Relaxed structures: SnGe15

In SnGe15, every Sn atom was replaced by Si or Pb. Each began in the structure of SnGe15, and the atoms and the lattice relaxed within its symmetry.

SnGe15 (P3m1), relaxed in PBEsol (GPAW):
{"group": "P3m1", "cell": {"a": 4.052, "c": 26.596}, "sites": [["Ge", "1a", 0, 0, 0.0412], ["Ge", "1a", 0, 0, 0.2102], ["Ge", "1a", 0, 0, 0.3021], ["Ge", "1a", 0, 0, 0.4561], ["Ge", "1a", 0, 0, 0.5485], ["Ge", "1a", 0, 0, 0.7025], ["Ge", "1a", 0, 0, 0.7949], ["Ge", "1a", 0, 0, 0.9488], ["Ge", "1b", "1/3", "2/3", 0.0716], ["Ge", "1b", "1/3", "2/3", 0.5788], ["Ge", "1b", "1/3", "2/3", 0.6722], ["Ge", "1c", "2/3", "1/3", 0.3325], ["Ge", "1c", "2/3", "1/3", 0.4258], ["Ge", "1c", "2/3", "1/3", 0.8252], ["Ge", "1c", "2/3", "1/3", 0.9185], ["Sn", "1b", "1/3", "2/3", 0.1711]]}

SnGe15 (P3m1), relaxed in LDA (CP2K):
{"group": "P3m1", "cell": {"a": 3.985, "c": 26.17}, "sites": [["Ge", "1a", 0, 0, 0.0414], ["Ge", "1a", 0, 0, 0.21], ["Ge", "1a", 0, 0, 0.3018], ["Ge", "1a", 0, 0, 0.4561], ["Ge", "1a", 0, 0, 0.5484], ["Ge", "1a", 0, 0, 0.7026], ["Ge", "1a", 0, 0, 0.7949], ["Ge", "1a", 0, 0, 0.949], ["Ge", "1b", "1/3", "2/3", 0.0718], ["Ge", "1b", "1/3", "2/3", 0.5788], ["Ge", "1b", "1/3", "2/3", 0.6722], ["Ge", "1c", "2/3", "1/3", 0.3323], ["Ge", "1c", "2/3", "1/3", 0.4256], ["Ge", "1c", "2/3", "1/3", 0.8253], ["Ge", "1c", "2/3", "1/3", 0.9186], ["Sn", "1b", "1/3", "2/3", 0.1715]]}

SiGe15 (P3m1), relaxed in PBEsol (GPAW):
{"group": "P3m1", "cell": {"a": 4.0, "c": 26.253}, "sites": [["Ge", "1a", 0, 0, 0.048], ["Ge", "1a", 0, 0, 0.2016], ["Ge", "1a", 0, 0, 0.2952], ["Ge", "1a", 0, 0, 0.4527], ["Ge", "1a", 0, 0, 0.5461], ["Ge", "1a", 0, 0, 0.7036], ["Ge", "1a", 0, 0, 0.7971], ["Ge", "1a", 0, 0, 0.9546], ["Ge", "1b", "1/3", "2/3", 0.0797], ["Ge", "1b", "1/3", "2/3", 0.5777], ["Ge", "1b", "1/3", "2/3", 0.6721], ["Ge", "1c", "2/3", "1/3", 0.3267], ["Ge", "1c", "2/3", "1/3", 0.4211], ["Ge", "1c", "2/3", "1/3", 0.8287], ["Ge", "1c", "2/3", "1/3", 0.923], ["Si", "1b", "1/3", "2/3", 0.1721]]}

SiGe15 (P3m1), relaxed in LDA (CP2K):
{"group": "P3m1", "cell": {"a": 3.934, "c": 25.841}, "sites": [["Ge", "1a", 0, 0, 0.0477], ["Ge", "1a", 0, 0, 0.2019], ["Ge", "1a", 0, 0, 0.2954], ["Ge", "1a", 0, 0, 0.4528], ["Ge", "1a", 0, 0, 0.5462], ["Ge", "1a", 0, 0, 0.7036], ["Ge", "1a", 0, 0, 0.797], ["Ge", "1a", 0, 0, 0.9544], ["Ge", "1b", "1/3", "2/3", 0.0795], ["Ge", "1b", "1/3", "2/3", 0.5777], ["Ge", "1b", "1/3", "2/3", 0.6721], ["Ge", "1c", "2/3", "1/3", 0.327], ["Ge", "1c", "2/3", "1/3", 0.4213], ["Ge", "1c", "2/3", "1/3", 0.8285], ["Ge", "1c", "2/3", "1/3", 0.9229], ["Si", "1b", "1/3", "2/3", 0.1721]]}

PbGe15 (P3m1), relaxed in PBEsol (GPAW):
{"group": "P3m1", "cell": {"a": 4.058, "c": 26.835}, "sites": [["Ge", "1a", 0, 0, 0.0381], ["Ge", "1a", 0, 0, 0.2142], ["Ge", "1a", 0, 0, 0.305], ["Ge", "1a", 0, 0, 0.4581], ["Ge", "1a", 0, 0, 0.5496], ["Ge", "1a", 0, 0, 0.7022], ["Ge", "1a", 0, 0, 0.7937], ["Ge", "1a", 0, 0, 0.9464], ["Ge", "1b", "1/3", "2/3", 0.0679], ["Ge", "1b", "1/3", "2/3", 0.5796], ["Ge", "1b", "1/3", "2/3", 0.6722], ["Ge", "1c", "2/3", "1/3", 0.3353], ["Ge", "1c", "2/3", "1/3", 0.4281], ["Ge", "1c", "2/3", "1/3", 0.8237], ["Ge", "1c", "2/3", "1/3", 0.9164], ["Pb", "1b", "1/3", "2/3", 0.1695]]}

PbGe15 (P3m1), relaxed in LDA (CP2K):
{"group": "P3m1", "cell": {"a": 3.993, "c": 26.32}, "sites": [["Ge", "1a", 0, 0, 0.0393], ["Ge", "1a", 0, 0, 0.2128], ["Ge", "1a", 0, 0, 0.3038], ["Ge", "1a", 0, 0, 0.4573], ["Ge", "1a", 0, 0, 0.5491], ["Ge", "1a", 0, 0, 0.7023], ["Ge", "1a", 0, 0, 0.7941], ["Ge", "1a", 0, 0, 0.9473], ["Ge", "1b", "1/3", "2/3", 0.0692], ["Ge", "1b", "1/3", "2/3", 0.5793], ["Ge", "1b", "1/3", "2/3", 0.6722], ["Ge", "1c", "2/3", "1/3", 0.3342], ["Ge", "1c", "2/3", "1/3", 0.4272], ["Ge", "1c", "2/3", "1/3", 0.8242], ["Ge", "1c", "2/3", "1/3", 0.9172], ["Pb", "1b", "1/3", "2/3", 0.1704]]}
